Relaxed structures: Mg2SnCdSe4

In Mg2SnCdSe4, one Cd atom in 4 was replaced by Al, Ga or In. All runs used one cell of 32 atoms, in which the atoms and the lattice relaxed.

Al substituting for Cd in Mg2SnCdSe4 (P4/mmm), 1 in 4, relaxed in PBEsol (VASP):
{"group": "I4/mmm", "cell": {"a": 7.991, "c": 22.429}, "sites": [["Al", "2a", 0, 0, 0], ["Cd", "2b", 0, 0, 0.5], ["Cd", "4c", 0, 0.5, 0], ["Mg", "16m", 0.2497, 0.2497, 0.1219], ["Se", "4e", 0, 0, 0.1168], ["Se", "4e", 0, 0, 0.3772], ["Se", "8f", 0.25, 0.25, 0.25], ["Se", "8g", 0, 0.5, 0.1226], ["Se", "8h", 0.2358, 0.2358, 0], ["Sn", "4d", 0, 0.5, 0.25], ["Sn", "4e", 0, 0, 0.249]]}

Ga substituting for Cd in Mg2SnCdSe4 (P4/mmm), 1 in 4, relaxed in PBEsol (VASP):
{"group": "I4/mmm", "cell": {"a": 7.991, "c": 22.484}, "sites": [["Cd", "2b", 0, 0, 0.5], ["Cd", "4c", 0, 0.5, 0], ["Ga", "2a", 0, 0, 0], ["Mg", "16m", 0.2496, 0.2496, 0.3783], ["Se", "4e", 0, 0, 0.1207], ["Se", "4e", 0, 0, 0.3768], ["Se", "8f", 0.25, 0.25, 0.25], ["Se", "8g", 0, 0.5, 0.1222], ["Se", "8h", 0.2476, 0.2476, 0], ["Sn", "4d", 0, 0.5, 0.25], ["Sn", "4e", 0, 0, 0.2482]]}

In substituting for Cd in Mg2SnCdSe4 (P4/mmm), 1 in 4, relaxed in PBEsol (VASP):
{"group": "I4/mmm", "cell": {"a": 8.019, "c": 22.597}, "sites": [["Cd", "2b", 0, 0, 0.5], ["Cd", "4c", 0, 0.5, 0], ["In", "2a", 0, 0, 0], ["Mg", "16m", 0.2491, 0.2491, 0.3776], ["Se", "4e", 0, 0, 0.1236], ["Se", "4e", 0, 0, 0.3774], ["Se", "8f", 0.25, 0.25, 0.25], ["Se", "8g", 0, 0.5, 0.1224], ["Se", "8h", 0.2488, 0.2488, 0.5], ["Sn", "4d", 0, 0.5, 0.25], ["Sn", "4e", 0, 0, 0.2503]]}
